Relaxed structures: Pb4SnS4Se

Biaxial strain was applied to Pb4SnS4Se in the (11-20) plane. Positive strain is tensile. The atoms and the rest of the lattice relaxed, so that the only stress is the imposed one.

Pb4SnS4Se (R3m), relaxed in PBE (VASP):
{"group": "R3m", "cell": {"a": 4.255, "c": 52.132}, "sites": [["Pb", "3a", 0, 0, 0.0009], ["Pb", "3a", 0, 0, 0.2016], ["Pb", "3a", 0, 0, 0.6012], ["Pb", "3a", 0, 0, 0.7968], ["S", "3a", 0, 0, 0.0971], ["S", "3a", 0, 0, 0.3013], ["S", "3a", 0, 0, 0.7012], ["S", "3a", 0, 0, 0.9016], ["Se", "3a", 0, 0, 0.4994], ["Sn", "3a", 0, 0, 0.3989]]}

Pb4SnS4Se (R3m), -0.8% biaxial strain in the (11-20) plane, relaxed in PBE (VASP):
{"group": "Cm", "cell": {"a": 7.311, "b": 4.28, "c": 17.408, "beta": 98.05}, "sites": [["Pb", "2a", 0.0009, 0, 0.0029], ["Pb", "2a", 0.1008, 0.5, 0.8037], ["Pb", "2a", 0.201, 0, 0.6048], ["Pb", "2a", 0.2976, 0.5, 0.3905], ["S", "2a", 0.0974, 0, 0.2911], ["S", "2a", 0.201, 0.5, 0.1036], ["S", "2a", 0.301, 0, 0.9039], ["S", "2a", 0.4012, 0.5, 0.7046], ["Se", "2a", 0.4994, 0, 0.498], ["Sn", "2a", 0.3997, 0, 0.1968]]}

Pb4SnS4Se (R3m), -1.6% biaxial strain in the (11-20) plane, relaxed in PBE (VASP):
{"group": "Cm", "cell": {"a": 7.252, "b": 4.306, "c": 17.268, "beta": 98.05}, "sites": [["Pb", "2a", 0.0008, 0, 0.003], ["Pb", "2a", 0.1005, 0.5, 0.8039], ["Pb", "2a", 0.2005, 0, 0.605], ["Pb", "2a", 0.2981, 0.5, 0.3904], ["S", "2a", 0.0978, 0, 0.2909], ["S", "2a", 0.2009, 0.5, 0.1036], ["S", "2a", 0.3009, 0, 0.9039], ["S", "2a", 0.4011, 0.5, 0.7046], ["Se", "2a", 0.4995, 0, 0.4979], ["Sn", "2a", 0.3999, 0, 0.1968]]}

Pb4SnS4Se (R3m), -2.4% biaxial strain in the (11-20) plane, relaxed in PBE (VASP):
{"group": "Cm", "cell": {"a": 7.193, "b": 4.333, "c": 17.128, "beta": 98.05}, "sites": [["Pb", "2a", 0.0007, 0, 0.0031], ["Pb", "2a", 0.1003, 0.5, 0.8039], ["Pb", "2a", 0.2001, 0, 0.605], ["Pb", "2a", 0.2985, 0.5, 0.3903], ["S", "2a", 0.0982, 0, 0.2908], ["S", "2a", 0.2009, 0.5, 0.1037], ["S", "2a", 0.3008, 0, 0.9039], ["S", "2a", 0.401, 0.5, 0.7047], ["Se", "2a", 0.4996, 0, 0.4978], ["Sn", "2a", 0.3999, 0, 0.1968]]}

Pb4SnS4Se (R3m), -2.4% biaxial strain in the (11-20) plane, other dimensions held, relaxed in PBE (VASP):
{"group": "Cm", "cell": {"a": 7.193, "b": 4.255, "c": 17.128, "beta": 98.05}, "sites": [["Pb", "2a", 0.0009, 0, 0.0032], ["Pb", "2a", 0.1009, 0.5, 0.804], ["Pb", "2a", 0.201, 0, 0.605], ["Pb", "2a", 0.2976, 0.5, 0.3903], ["S", "2a", 0.0975, 0, 0.2906], ["S", "2a", 0.201, 0.5, 0.1038], ["S", "2a", 0.3011, 0, 0.9039], ["S", "2a", 0.4013, 0.5, 0.7046], ["Se", "2a", 0.4994, 0, 0.4978], ["Sn", "2a", 0.3993, 0, 0.1969]]}
